Computed properties of Sn2Hg6Se6TeS (Imm2)

Sn2Hg6Se6TeS was built from SnGe3Se3Te (Amm2; itself made from GeSe by substitution) by replacing 50% of the Te by S in an ordered pattern, then replacing Ge by Hg.

Method
We optimised the atoms and lattice with plane-wave r2SCAN in VASP, keeping the symmetry. For comparison we relaxed it with PBEsol (GPAW) and the machine-learned potential PET-OMat-S.

Computing times, on virtual CPUs of a shared Intel Xeon server
Method | k-points | One run
r2SCAN (VASP) | 5×5×5 | not given
r2SCAN (GPAW) | 5×5×5 | 31 min on 8 CPUs
PBEsol (GPAW) | 5×5×5 | 3.1 min on 8 CPUs
HSE06 (VASP) | 3×3×3 | not given
PET-OMat-S | n/a | under 1 s on 1 CPU
One run is the wall time to compute the 16-atom cell from scratch, at fixed geometry with those k-points, plus any analysis of its bands, orbitals and charges, which differs between methods.

A machine-learned potential finds that this structure, once disturbed, distorts and gains at least 31 meV per atom. The formation energy's elemental references include the S8 molecule. The density of states is a broadened average over interpolated bands, and can be 20% or more from the value at the Fermi level itself.

Properties
Formation energy (eV/atom): r2SCAN gives −0.188, PBEsol gives −0.217, PET-OMat-S gives −0.134
Volume per atom (Å³): r2SCAN gives 24.67, PBEsol gives 23.75, PET-OMat-S gives 25.56
Density of states within 0.4 eV of E_F (states/eV per atom): r2SCAN gives 0.27, PBEsol gives 0.30

It has no band gap in r2SCAN.

Stability
At 0 K, PET-OMat-S finds it unstable, with imaginary vibration at the zone centre (down to 58i cm⁻¹).

Structure
The crystal is orthorhombic (Imm2). Its primitive cell in extended XYZ format, in Å:
16
Lattice="0 0 -8.1658 -4.7267 -6.7868 0 -2.4321 6.7332 -4.0829" pbc="T T T"
Hg -1.224 3.361 -8.216
Hg -1.224 3.361 -4.033
Hg -3.577 -0.018 -8.216
Hg -3.577 -0.018 -4.033
Hg -4.744 3.304 -6.124
Hg -4.731 3.295 -10.207
Se -1.14 -1.619 -4.096
Se -1.14 -1.619 -8.153
Se -2.312 1.61 -6.124
Se -2.382 1.659 -2.041
Se -3.603 -5.157 -4.096
Se -3.603 -5.157 -8.153
Sn -7.123 -0.078 -10.207
Sn -0.041 0.028 -2.041
S -4.961 -1.584 -10.207
Te -4.731 -1.744 -6.124